Relaxed structures: Hf3Zr4C2N5

Biaxial strain was applied to Hf3Zr4C2N5 in the (001) plane. Positive strain is tensile. The atoms and the rest of the lattice relaxed, so that the only stress is the imposed one.

Hf3Zr4C2N5 (I4mm), -0.8% biaxial strain in the (001) plane, relaxed in PBEsol (VASP):
{"group": "I4mm", "cell": {"a": 3.197, "c": 32.105}, "sites": [["C", "2a", 0, 0, 0.1431], ["C", "2a", 0, 0, 0.5692], ["Hf", "2a", 0, 0, 0.0713], ["Hf", "2a", 0, 0, 0.3577], ["Hf", "2a", 0, 0, 0.5001], ["N", "2a", 0, 0, 0.2871], ["N", "2a", 0, 0, 0.4287], ["N", "2a", 0, 0, 0.7157], ["N", "2a", 0, 0, 0.8571], ["N", "2a", 0, 0, 0.9991], ["Zr", "2a", 0, 0, 0.2141], ["Zr", "2a", 0, 0, 0.6425], ["Zr", "2a", 0, 0, 0.7867], ["Zr", "2a", 0, 0, 0.9276]]}

Hf3Zr4C2N5 (I4mm), +0.8% biaxial strain in the (001) plane, relaxed in PBEsol (VASP):
{"group": "I4mm", "cell": {"a": 3.249, "c": 31.89}, "sites": [["C", "2a", 0, 0, 0.1431], ["C", "2a", 0, 0, 0.5692], ["Hf", "2a", 0, 0, 0.0711], ["Hf", "2a", 0, 0, 0.3577], ["Hf", "2a", 0, 0, 0.4999], ["N", "2a", 0, 0, 0.2871], ["N", "2a", 0, 0, 0.4287], ["N", "2a", 0, 0, 0.7157], ["N", "2a", 0, 0, 0.8571], ["N", "2a", 0, 0, 0.999], ["Zr", "2a", 0, 0, 0.2142], ["Zr", "2a", 0, 0, 0.6426], ["Zr", "2a", 0, 0, 0.7869], ["Zr", "2a", 0, 0, 0.9275]]}

Hf3Zr4C2N5 (I4mm), +1.6% biaxial strain in the (001) plane, relaxed in PBEsol (VASP):
{"group": "I4mm", "cell": {"a": 3.275, "c": 31.792}, "sites": [["C", "2a", 0, 0, 0.1431], ["C", "2a", 0, 0, 0.5693], ["Hf", "2a", 0, 0, 0.0711], ["Hf", "2a", 0, 0, 0.3577], ["Hf", "2a", 0, 0, 0.4998], ["N", "2a", 0, 0, 0.2871], ["N", "2a", 0, 0, 0.4287], ["N", "2a", 0, 0, 0.7157], ["N", "2a", 0, 0, 0.8571], ["N", "2a", 0, 0, 0.999], ["Zr", "2a", 0, 0, 0.2142], ["Zr", "2a", 0, 0, 0.6427], ["Zr", "2a", 0, 0, 0.7869], ["Zr", "2a", 0, 0, 0.9275]]}

Hf3Zr4C2N5 (I4mm), +1.6% biaxial strain in the (001) plane, other dimensions held, relaxed in PBEsol (VASP):
{"group": "I4mm", "cell": {"a": 3.275, "c": 31.994}, "sites": [["C", "2a", 0, 0, 0.1431], ["C", "2a", 0, 0, 0.5692], ["Hf", "2a", 0, 0, 0.0711], ["Hf", "2a", 0, 0, 0.3577], ["Hf", "2a", 0, 0, 0.4999], ["N", "2a", 0, 0, 0.2872], ["N", "2a", 0, 0, 0.4287], ["N", "2a", 0, 0, 0.7158], ["N", "2a", 0, 0, 0.8571], ["N", "2a", 0, 0, 0.999], ["Zr", "2a", 0, 0, 0.2142], ["Zr", "2a", 0, 0, 0.6426], ["Zr", "2a", 0, 0, 0.7869], ["Zr", "2a", 0, 0, 0.9275]]}
